Relaxed structures: NiF2

In NiF2, one Ni atom in 8 was replaced by Cu, In or Sb. All runs used one cell of 24 atoms, in which the atoms and the lattice relaxed.

Cu substituting for Ni in NiF2 (P42/mnm), 1 in 8, spin-polarized, relaxed in r2SCAN:
{"group": "Immm", "cell": {"a": 6.522, "b": 6.569, "c": 12.349}, "sites": [["Cu", "2a", 0, 0, 0], ["F", "4e", 0.2035, 0.5, 0.5], ["F", "4f", 0.1961, 0.5, 0], ["F", "8l", 0, 0.1979, 0.3762], ["F", "8l", 0, 0.1995, 0.1301], ["F", "8m", 0.1965, 0.5, 0.251], ["Ni", "2c", 0, 0, 0.5], ["Ni", "4i", 0, 0, 0.251], ["Ni", "4j", 0, 0.5, 0.1259], ["Ni", "4j", 0, 0.5, 0.375]]}

Cu substituting for Ni in NiF2 (P42/mnm), 1 in 8, spin-polarized, relaxed in PBEsol:
{"group": "Immm", "cell": {"a": 6.525, "b": 6.549, "c": 12.241}, "sites": [["Cu", "2a", 0, 0, 0], ["F", "4e", 0.1986, 0.5, 0.5], ["F", "4f", 0.196, 0.5, 0], ["F", "8l", 0, 0.1973, 0.3758], ["F", "8l", 0, 0.2003, 0.1305], ["F", "8m", 0.1969, 0.5, 0.251], ["Ni", "2c", 0, 0, 0.5], ["Ni", "4i", 0, 0, 0.2508], ["Ni", "4j", 0, 0.5, 0.1262], ["Ni", "4j", 0, 0.5, 0.3753]]}

Cu substituting for Ni in NiF2 (P42/mnm), 1 in 8, spin-polarized, relaxed in r2SCAN+rVV10:
{"group": "Immm", "cell": {"a": 6.493, "b": 6.541, "c": 12.322}, "sites": [["Cu", "2a", 0, 0, 0], ["F", "4e", 0.2036, 0.5, 0.5], ["F", "4f", 0.1962, 0.5, 0], ["F", "8l", 0, 0.1981, 0.3762], ["F", "8l", 0, 0.1994, 0.1298], ["F", "8m", 0.1966, 0.5, 0.251], ["Ni", "2c", 0, 0, 0.5], ["Ni", "4i", 0, 0, 0.2511], ["Ni", "4j", 0, 0.5, 0.1258], ["Ni", "4j", 0, 0.5, 0.375]]}

In substituting for Ni in NiF2 (P42/mnm), 1 in 8, spin-polarized, relaxed in r2SCAN:
{"group": "Immm", "cell": {"a": 6.666, "b": 6.695, "c": 12.489}, "sites": [["F", "4e", 0.1873, 0.5, 0.5], ["F", "4f", 0.1943, 0.5, 0], ["F", "8l", 0, 0.1979, 0.1331], ["F", "8l", 0, 0.1982, 0.3775], ["F", "8m", 0.199, 0.5, 0.2472], ["In", "2a", 0, 0, 0], ["Ni", "2c", 0, 0, 0.5], ["Ni", "4i", 0, 0, 0.2577], ["Ni", "4j", 0, 0.5, 0.126], ["Ni", "4j", 0, 0.5, 0.3702]]}

In substituting for Ni in NiF2 (P42/mnm), 1 in 8, spin-polarized, relaxed in PBEsol:
{"group": "Immm", "cell": {"a": 6.643, "b": 6.681, "c": 12.402}, "sites": [["F", "4e", 0.188, 0.5, 0.5], ["F", "4f", 0.1941, 0.5, 0], ["F", "8l", 0, 0.1974, 0.1321], ["F", "8l", 0, 0.199, 0.3776], ["F", "8m", 0.1988, 0.5, 0.2469], ["In", "2a", 0, 0, 0], ["Ni", "2c", 0, 0, 0.5], ["Ni", "4i", 0, 0, 0.2582], ["Ni", "4j", 0, 0.5, 0.1255], ["Ni", "4j", 0, 0.5, 0.3694]]}

In substituting for Ni in NiF2 (P42/mnm), 1 in 8, spin-polarized, relaxed in r2SCAN+rVV10:
{"group": "Immm", "cell": {"a": 6.633, "b": 6.658, "c": 12.468}, "sites": [["F", "4e", 0.1868, 0.5, 0.5], ["F", "4f", 0.1945, 0.5, 0], ["F", "8l", 0, 0.1984, 0.3776], ["F", "8l", 0, 0.1985, 0.1336], ["F", "8m", 0.1993, 0.5, 0.247], ["In", "2a", 0, 0, 0], ["Ni", "2c", 0, 0, 0.5], ["Ni", "4i", 0, 0, 0.2577], ["Ni", "4j", 0, 0.5, 0.126], ["Ni", "4j", 0, 0.5, 0.3701]]}

Sb substituting for Ni in NiF2 (P42/mnm), 1 in 8, spin-polarized, relaxed in r2SCAN:
{"group": "Immm", "cell": {"a": 6.669, "b": 6.698, "c": 12.743}, "sites": [["F", "4g", 0, 0.3199, 0], ["F", "4h", 0, 0.3081, 0.5], ["F", "8l", 0, 0.3017, 0.2542], ["F", "8m", 0.1987, 0, 0.1404], ["F", "8m", 0.1993, 0, 0.3799], ["Ni", "2c", 0, 0, 0.5], ["Ni", "4i", 0, 0, 0.2624], ["Ni", "4j", 0, 0.5, 0.1316], ["Ni", "4j", 0, 0.5, 0.3735], ["Sb", "2a", 0, 0, 0]]}

Sb substituting for Ni in NiF2 (P42/mnm), 1 in 8, spin-polarized, relaxed in PBEsol:
{"group": "Immm", "cell": {"a": 6.688, "b": 6.689, "c": 12.583}, "sites": [["F", "4g", 0, 0.3202, 0], ["F", "4h", 0, 0.3077, 0.5], ["F", "8l", 0, 0.3013, 0.254], ["F", "8m", 0.1996, 0, 0.379], ["F", "8m", 0.2003, 0, 0.1391], ["Ni", "2c", 0, 0, 0.5], ["Ni", "4i", 0, 0, 0.2618], ["Ni", "4j", 0, 0.5, 0.1319], ["Ni", "4j", 0, 0.5, 0.3739], ["Sb", "2a", 0, 0, 0]]}

Sb substituting for Ni in NiF2 (P42/mnm), 1 in 8, spin-polarized, relaxed in r2SCAN+rVV10:
{"group": "Immm", "cell": {"a": 6.611, "b": 6.658, "c": 12.751}, "sites": [["F", "4g", 0, 0.3207, 0], ["F", "4h", 0, 0.3078, 0.5], ["F", "8l", 0, 0.3021, 0.2543], ["F", "8m", 0.1986, 0, 0.1418], ["F", "8m", 0.1993, 0, 0.3803], ["Ni", "2c", 0, 0, 0.5], ["Ni", "4i", 0, 0, 0.2627], ["Ni", "4j", 0, 0.5, 0.1316], ["Ni", "4j", 0, 0.5, 0.3735], ["Sb", "2a", 0, 0, 0]]}
